Monoclinic Li7Ni3 from first principles

This crystal was built from Pd7Ni3 (C2/m) by replacing Pd by Li.

Method
VASP relaxed the cell in r2SCAN, with PBE PAW potentials (Li_sv, Ni), a 520 eV cutoff, Gaussian smearing of 0.1 eV. A copy was also relaxed with PBEsol (VASP).

Computing times, on virtual CPUs of a shared Intel Xeon server
Method | k-points | One run
r2SCAN (VASP) | 8×8×6 | 3.8 min on 12 CPUs
PBEsol (VASP) | 8×8×6 | 2.6 min on 2 CPUs
One run is the wall time to compute the 10-atom cell from scratch, at fixed geometry with those k-points, plus any analysis of its bands, orbitals and charges, which differs between methods.

The cell's proportions changed by 65% as it relaxed. A machine-learned potential finds that this structure, once disturbed, distorts and gains at least 12 meV per atom. The last r2SCAN run on this cell left a force of 0.06 eV/Å, so it isn't at rest in the electronic state that this run found. The properties listed below are for a state with no moment on Ni. The density of states is a broadened average over interpolated bands, and can be 20% or more from the value at the Fermi level itself.

Properties
Method | Formation energy (eV/atom) | Volume per atom (Å³) | Density of states at E_F (states/eV per atom)
r2SCAN | 0.136 | 12.86 | 0.50
PBEsol | 0.115 | 12.56 | 0.53

It has no band gap in r2SCAN, and the states at the Fermi level are mainly Ni d. The machine-learned potential MACE-MPA-0 has no result, as it relaxes the crystal to another structure.

Stability
In r2SCAN it is unstable against its elements.

Structure
data_Li7Ni3
_symmetry_space_group_name_H-M 'C2/m'
_symmetry_Int_Tables_number 12
_cell_length_a 12.029
_cell_length_b 4.359
_cell_length_c 5.119
_cell_angle_alpha 90
_cell_angle_beta 106.7
_cell_angle_gamma 90
loop_
_atom_site_label
_atom_site_fract_x
_atom_site_fract_y
_atom_site_fract_z
Ni1 0 0 0
Ni2 0.1957 0 0.4056
Li1 0 0 0.5
Li2 0.8087 0 0.0955
Li3 0.3859 0 0.3358
Li4 0.6017 0 0.1845